Trigonal KLiAuAs from first principles

This crystal was built from KLiTlSb (R3m) by replacing Sb by As, then replacing Tl by Au.

Method
Structure relaxed by r2SCAN in the program VASP. Relaxed separately: PBEsol (GPAW) and the machine-learned potential MACE-MPA-0.

Computing times, on virtual CPUs of a shared Intel Xeon server
Method | k-points | One run
r2SCAN (VASP) | 11×11×11 | not given
PBEsol (GPAW) | 11×11×11 | 3.9 min on 2 CPUs
SCAN (VASP) | 11×11×11 | not given
mBEEF (VASP) | 11×11×11 | not given
HSE06 (VASP) | 10×10×10 | not given
MN12-SX (VASP) | 6×6×6 | not given
MACE-MPA-0 | n/a | under 1 s on 1 CPU
One run is the wall time to compute the 4-atom cell from scratch, at fixed geometry with those k-points, plus any analysis of its bands, orbitals and charges, which differs between methods. HSE06 (VASP) takes its exact exchange from every second k-point along each axis.

An atom moved by 0.9 Å as the cell relaxed, so its bonds may not be those that it was built with. The density of states is a broadened average over interpolated bands, and can be 20% or more from the value at the Fermi level itself.

Structure
{"space_group": "R3m (No. 160, hexagonal axes)", "abc_angstrom": [4.499, 4.499, 17.209], "angles": [90, 90, 120], "sites": [["Li", "3a", 0, 0, 0.8009], ["K", "3a", 0, 0, 0.9797], ["As", "3a", 0, 0, 0.5022], ["Au", "3a", 0, 0, 0.1702]]}

Stability
At 0 K, MACE-MPA-0 finds no imaginary vibration in a supercell of 32 atoms.

Properties
Method | Formation energy (eV/atom) | Volume per atom (Å³) | Bulk modulus (GPa) | Density of states at E_F (states/eV per atom)
r2SCAN | −0.587 | 25.14 | n/a | 0.04
PBEsol | −0.478 | 25.00 | n/a | 0.08
MACE-MPA-0 | −0.495 | 26.21 | 30 | n/a

It has no band gap in r2SCAN, and the states at the Fermi level are mainly As p and Au d. It has none in HSE06 either.